Crystal record: MgZn7Se8 (Pm)

MgZn7Se8 was derived from MgZn7O8 (Pm; itself made from ZnO by substitution) by replacing O by Se.

Structure relaxed by PBEsol in the program VASP. Also run on that structure: the hybrid HSE06@PBE (GPAW). Relaxed separately: the machine-learned potential SevenNet-l3i5.

Computing times, on virtual CPUs of a shared server
Method | k-points | One run
PBEsol (VASP) | 4×6×2 | not given
HSE06@PBE (GPAW) | 2×3×1 | 4 min on 6 CPUs
SevenNet-l3i5 | n/a | 1.3 s on 1 CPU
One run is the wall time to compute the 16-atom cell from scratch, at fixed geometry with those k-points, plus any analysis of its bands, orbitals and charges, which differs between methods.

The crystal is monoclinic (Pm). Its primitive cell in POSCAR format:
MgZn7Se8
1.0
6.9444 0 0.001
0 4.0076 0
0.0019 0 13.1686
Se Mg Zn
8 1 7
Direct
0.1571 0.5 0.4323
0.3351 0 0.1878
0.1658 0.5 0.9413
0.3332 0 0.6962
0.6757 0 0.4365
0.8317 0.5 0.187
0.6673 0 0.9389
0.8343 0.5 0.6886
0.3321 0 0.5021
0.1648 0.5 0.2471
0.3343 0 0.0015
0.1651 0.5 0.7556
0.6686 0 0.2506
0.8321 0.5 0.0014
0.669 0 0.7528
0.834 0.5 0.5014

Mg has 4 Se at 2.52 to 2.56 Å; Zn has 4 Se at 2.42 to 2.47 Å.

Property | Method and value
Band gap (eV) | PBEsol gives 1.36, HSE06@PBE gives 2.49
Formation energy (eV/atom) | PBEsol gives −0.724, SevenNet-l3i5 gives −0.771
Volume per atom (Å³) | PBEsol gives 22.91, SevenNet-l3i5 gives 24.14
Bulk modulus (GPa) | SevenNet-l3i5 gives 54
Harmonic-mean electron mass (m_e) | PBEsol gives 0.104
Harmonic-mean hole mass (m_e) | PBEsol gives 0.28

In PBEsol the gap is direct; the valence edge is mainly Se p; the conduction edge is mainly Zn s and Se s.

At 0 K, SevenNet-l3i5 finds no imaginary vibration in a supercell of 32 atoms.